Relaxed structures: ZrRhGa

In ZrRhGa, a fraction x of the Ga atoms was replaced by In. Every composition used one cell of 12 atoms with 4 of these sites, and the atoms and the lattice relaxed.

ZrRhGa (Amm2), relaxed in r2SCAN:
{"group": "Amm2", "cell": {"a": 3.069, "b": 4.359, "c": 7.555}, "sites": [["Ga", "2b", 0.5, 0, 0.6665], ["Rh", "2b", 0.5, 0, 0.3334], ["Zr", "2a", 0, 0, 0.0001]]}

ZrRhGa (Amm2), relaxed in PBEsol:
{"group": "Amm2", "cell": {"a": 3.01, "b": 4.349, "c": 7.532}, "sites": [["Ga", "2b", 0.5, 0, 0.3334], ["Rh", "2b", 0.5, 0, 0.6667], ["Zr", "2a", 0, 0, 0.9999]]}

Zr4Rh4InGa3 (Imm2), relaxed in PBEsol:
{"group": "Imm2", "cell": {"a": 4.401, "b": 11.994, "c": 7.683}, "sites": [["Ga", "2a", 0, 0, 0.669], ["Ga", "4d", 0, 0.2547, 0.6651], ["In", "2b", 0, 0.5, 0.6668], ["Rh", "2a", 0, 0, 0.3502], ["Rh", "2b", 0, 0.5, 0.3229], ["Rh", "4d", 0, 0.2494, 0.3324], ["Zr", "4d", 0, 0.1283, 0.9873], ["Zr", "4d", 0, 0.3736, 0.0108]]}

Zr2Rh2InGa (Amm2), relaxed in r2SCAN:
{"group": "Amm2", "cell": {"a": 6.079, "b": 4.511, "c": 7.782}, "sites": [["Ga", "2a", 0, 0, 0.3332], ["In", "2b", 0.5, 0, 0.3334], ["Rh", "2a", 0, 0, 0.667], ["Rh", "2b", 0.5, 0, 0.6674], ["Zr", "4c", 0.2415, 0, 0.9995]]}

Zr2Rh2InGa (Amm2), relaxed in PBEsol:
{"group": "Amm2", "cell": {"a": 5.953, "b": 4.498, "c": 7.763}, "sites": [["Ga", "2a", 0, 0, 0.3331], ["In", "2b", 0.5, 0, 0.3334], ["Rh", "2a", 0, 0, 0.6668], ["Rh", "2b", 0.5, 0, 0.6674], ["Zr", "4c", 0.2422, 0, 0.9997]]}

Zr4Rh4In3Ga (Imm2), relaxed in PBEsol:
{"group": "Imm2", "cell": {"a": 4.527, "b": 11.94, "c": 7.902}, "sites": [["Ga", "2a", 0, 0, 0.6689], ["In", "2b", 0, 0.5, 0.6669], ["In", "4d", 0, 0.2525, 0.6652], ["Rh", "2a", 0, 0, 0.3507], ["Rh", "2b", 0, 0.5, 0.3227], ["Rh", "4d", 0, 0.2501, 0.3329], ["Zr", "4d", 0, 0.1243, 0.9888], ["Zr", "4d", 0, 0.3778, 0.0085]]}

ZrRhIn (Amm2), relaxed in r2SCAN:
{"group": "Amm2", "cell": {"a": 3.034, "b": 4.631, "c": 7.996}, "sites": [["In", "2b", 0.5, 0, 0.3333], ["Rh", "2b", 0.5, 0, 0.6672], ["Zr", "2a", 0, 0, 0.9996]]}

ZrRhIn (Amm2), relaxed in PBEsol:
{"group": "Amm2", "cell": {"a": 2.986, "b": 4.605, "c": 7.956}, "sites": [["In", "2b", 0.5, 0, 0.3333], ["Rh", "2b", 0.5, 0, 0.667], ["Zr", "2a", 0, 0, 0.9997]]}
